Relaxed structures: WS2

Sheets with different numbers of (0001) layers were taken from layered WS2, stacked as in the bulk. Each sheet stands free in vacuum, and its atoms and in-plane lattice relaxed.

A sheet of WS2 (P63/mmc), 1 layer, relaxed in r2SCAN+D3(BJ) (VASP):
3
Lattice="3.1719 0 0 -1.5859 2.7469 0 0 0 16.1555" pbc="T T F"
S 1.586 0.916 6.516
W 0 1.831 8.078
S 1.586 0.916 9.64

A sheet of WS2 (P63/mmc), 2 layers, relaxed in r2SCAN+D3(BJ) (VASP):
6
Lattice="3.1703 0 0 -1.5852 2.7456 0 0 0 22.3551" pbc="T T F"
S 1.585 0.915 6.503
W 0 1.83 8.065
S 1.585 0.915 9.627
S 0 1.83 12.728
W 1.585 0.915 14.29
S 0 1.83 15.852

A sheet of WS2 (P63/mmc), 3 layers, relaxed in r2SCAN+D3(BJ) (VASP):
9
Lattice="3.1697 0 0 -1.5848 2.745 0 0 0 28.5546" pbc="T T F"
S 1.585 0.915 6.495
W 0 1.83 8.057
S 1.585 0.915 9.619
S 0 1.83 12.716
W 1.585 0.915 14.277
S 0 1.83 15.839
S 1.585 0.915 18.936
W 0 1.83 20.497
S 1.585 0.915 22.06

A sheet of WS2 (P63/mmc), 4 layers, relaxed in r2SCAN+D3(BJ) (VASP):
12
Lattice="3.1693 0 0 -1.5847 2.7447 0 0 0 34.7542" pbc="T T F"
S 1.585 0.915 6.493
W 0 1.83 8.055
S 1.585 0.915 9.617
S 0 1.83 12.711
W 1.585 0.915 14.272
S 0 1.83 15.833
S 1.585 0.915 18.921
W 0 1.83 20.482
S 1.585 0.915 22.043
S 0 1.83 25.137
W 1.585 0.915 26.699
S 0 1.83 28.261
